Monoclinic In2Ga2SnO8 from first principles

The starting structure is that of Ga4GeO8 (C2/m), with Ge replaced by Sn and half of the Ga replaced by In in one ordered arrangement.

How was it computed?
The geometry is from r2SCAN (VASP, 520 eV cutoff) under symmetry constraints. Single-point runs followed with G0W0@r2SCAN (VASP). Values from PBEsol (VASP) follow a separate relaxation.

Computing times, on virtual CPUs of a shared Intel Xeon server
Method | k-points | One run
r2SCAN (VASP) | 8×8×8 | 6.9 min on 16 CPUs
PBEsol (VASP) | 8×8×8 | 2.8 min on 8 CPUs
SCAN (VASP) | 8×8×8 | 7.5 min on 8 CPUs
HSE06 (VASP) | 5×5×5 | 1.8 h on 16 CPUs
G0W0@r2SCAN (VASP) | 4×4×4 | 98 min on 16 CPUs
evGW0@r2SCAN (VASP) | 3×3×3 | 27 min on 16 CPUs
One run is the wall time to compute the 13-atom cell from scratch, at fixed geometry with those k-points, plus any analysis of its bands, orbitals and charges, which differs between methods.

The G0W0@r2SCAN gap is rough, as its basis and k-mesh aren't fully converged.

Where are the atoms?
The crystal is monoclinic (C2/m). Its primitive cell in extended XYZ format, in Å:
13
Lattice="0 -3.1716 0 -5.8436 1.5858 0.1488 -0.483 1.5858 -8.5522" pbc="T T T"
O -2.664 -1.586 -2.431
O -3.662 1.586 -5.972
O -4.521 0 -0.162
O -1.806 0 -8.241
O -5.024 0 -3.976
O -6.173 0 -6.322
O -0.154 0 -2.081
O -1.303 0 -4.428
Ga -0.969 -1.586 -3.207
Ga -5.357 1.586 -5.197
In -3.917 0 -2.167
In -2.409 0 -6.236
Sn 0 0 0

What does the calculation predict?
Property | Method and value
Band gap (eV) | r2SCAN gives 2.19, G0W0@r2SCAN gives 3.21, PBEsol gives 1.52
Formation energy (eV/atom) | r2SCAN gives −1.851, PBEsol gives −1.707
Volume per atom (Å³) | r2SCAN gives 12.21, PBEsol gives 12.21
Harmonic-mean electron mass (m_e) | r2SCAN gives 0.236, PBEsol gives 0.209

In r2SCAN the gap is direct; the valence edge is mainly O p. The self-consistent evGW0@r2SCAN in the program VASP gives a band gap of 3.29 eV. The machine-learned potential MACE-MPA-0 disagrees on the volume per atom, giving 13.16 Å³.

What is known of its stability?
At 0 K, the machine-learned potential MACE-MPA-0 finds no imaginary vibration in a supercell of 26 atoms.